Crystal record: Ag2PbSnS5 (P3m1)

Ag2PbSnS5 was derived from Cu2PbSnTe5 (P3m1; itself made from Ge2Sb2Te5 by substitution) by replacing Te by S, then replacing Cu by Ag.

How was it computed?
rev-vdW-DF2: plane-wave DFT (VASP), gave the structure
LDA: plane-wave DFT (GPAW), relaxed for itself

Computing times, on virtual CPUs of a shared Intel Xeon server
Method | k-points | One run
rev-vdW-DF2 (VASP) | 10×10×2 | not given
LDA (GPAW) | 10×10×2 | 2.1 min on 2 CPUs
rSCAN (GPAW) | 10×10×2 | 3.4 min on 4 CPUs
One run is the wall time to compute the 9-atom cell from scratch, at fixed geometry with those k-points, plus any analysis of its bands, orbitals and charges, which differs between methods.

The formation energy's elemental references include the S8 molecule. The density of states is a broadened average over interpolated bands, and can be 20% or more from the value at the Fermi level itself.

What does the calculation predict?
Formation energy (eV/atom): rev-vdW-DF2 gives −0.260, LDA gives −0.272
Volume per atom (Å³): rev-vdW-DF2 gives 21.05, LDA gives 19.67
Density of states at E_F (states/eV per atom): rev-vdW-DF2 gives 0.60, LDA gives 0.53

It has no band gap in rev-vdW-DF2, and the states at the Fermi level are mainly S p and Ag d.

Where are the atoms?
The crystal is trigonal, P3m1 (No. 156), with a = 3.834 Å, c = 14.882 Å. Its sites are Ag 1b (1/3, 2/3, 0.9007), 1c (2/3, 1/3, 0.0973); Sn 1a (0, 0, 0.6859); S 1a (0, 0, 0.9982), 1c (2/3, 1/3, 0.7968), 1b (1/3, 2/3, 0.1888), 1b (1/3, 2/3, 0.5919), 1c (2/3, 1/3, 0.4220); Pb 1a (0, 0, 0.3185).